KAgSnF6 (P312)

This crystal was built from KAgZrF6 (P312) by replacing Zr by Sn.

We optimised the atoms and lattice with plane-wave r2SCAN in our DFT code, keeping the symmetry. We then ran the hybrid HSE06 (our DFT code) on the result. For comparison we relaxed it with PBEsol (our DFT code).

Computing times, on virtual CPUs of a shared AMD EPYC server
Method | k-points | One run
r2SCAN (our DFT code) | 5×5×5 | 38 s on 1 CPU
PBEsol (our DFT code) | 5×5×5 | 20 s on 1 CPU
rSCAN (VASP) | 5×5×5 | not given
mTASK (VASP) | 5×5×5 | not given
SCAN0 (VASP) | 3×3×3 | not given
HSE06 (our DFT code) | 3×3×3 | 44 s on 1 CPU
HSE06+BSE (VASP) | 6×6×6 | not given
One run is the wall time to compute the 9-atom cell from scratch, at fixed geometry with those k-points, plus any analysis of its bands, orbitals and charges, which differs between methods. The time of a method with +BSE in its name includes its semilocal bands and screening, but not the run whose gap it borrows.

The crystal is trigonal (P312). Its primitive cell in POSCAR format:
KAgSnF6
1.0
5.9989 0 0
-2.9995 5.1952 0
0 0 5.2147
F K Sn Ag
6 1 1 1
Direct
0.3955 0.0591 0.7132
0.9409 0.3364 0.7132
0.6636 0.6045 0.7132
0.9409 0.6045 0.2868
0.6636 0.0591 0.2868
0.3955 0.3364 0.2868
0 0 0
0.6667 0.3333 0.5
0.3333 0.6667 0.5

K has 6 F at 2.67 Å; Ag has 6 F at 2.46 Å; Sn has 6 F at 1.98 Å.

Band gap (eV): r2SCAN gives 2.98, HSE06 gives 4.49, PBEsol gives 2.29
Formation energy (eV/atom): r2SCAN gives −2.513, PBEsol gives −2.276
Volume per atom (Å³): r2SCAN gives 18.06, PBEsol gives 18.32
Mean static permittivity: PBEsol gives 6.1
Bulk modulus (GPa): PBEsol gives 23
Harmonic-mean electron mass (m_e): r2SCAN gives 0.650, PBEsol gives 0.671

In r2SCAN the gap is nearly direct; the valence edge is mainly Ag d. mTASK in the program VASP disagrees on the harmonic-mean electron mass, giving 0.884 m_e. Local-orbital rev-vdW-DF2 in the program CP2K has no result, as its relaxation didn't settle in 14 steps. Excitons were added by the Bethe-Salpeter equation (HSE06+BSE, in VASP), on r2SCAN bands moved rigidly to the gap of HSE06. In tests, such excitons' binding energies lay 10 to 90% above those of published calculations. The ions are held still. In a polar crystal their screening weakens the real binding, at times severalfold if it is well under 1 eV. In HSE06+BSE, the lowest direct exciton's binding energy is 2.67 eV. The binding energy counts from the smallest direct gap, and that exciton is dark or weak.

At 0 K, r2SCAN finds a vibration that is very soft or unstable, though PBEsol finds no imaginary vibration at the zone centre.